Relaxed structures: Fe2CTe

In Fe2CTe, every Te atom was replaced by S or Se. Each began in the structure of Fe2CTe, and the atoms and the lattice relaxed within its symmetry.

Fe2CS (Pmc21), spin-polarized, relaxed in PBEsol (VASP):
{"group": "Pmc2_1", "cell": {"a": 2.806, "b": 5.598, "c": 4.937}, "sites": [["C", "2a", 0, 0.3671, 0.2417], ["Fe", "2a", 0, 0.0975, 0.4551], ["Fe", "2b", 0.5, 0.4862, 0.5047], ["S", "2b", 0.5, 0.1683, 0.7986]]}

Fe2CSe (Pmc21), held on the lattice of Fe2CTe, spin-polarized, relaxed in PBEsol (VASP):
{"group": "Pmc2_1", "cell": {"a": 3.037, "b": 6.411, "c": 5.026}, "sites": [["C", "2a", 0, 0.3993, 0.2718], ["Fe", "2a", 0, 0.1429, 0.438], ["Fe", "2b", 0.5, 0.4671, 0.4976], ["Se", "2b", 0.5, 0.1563, 0.7925]]}
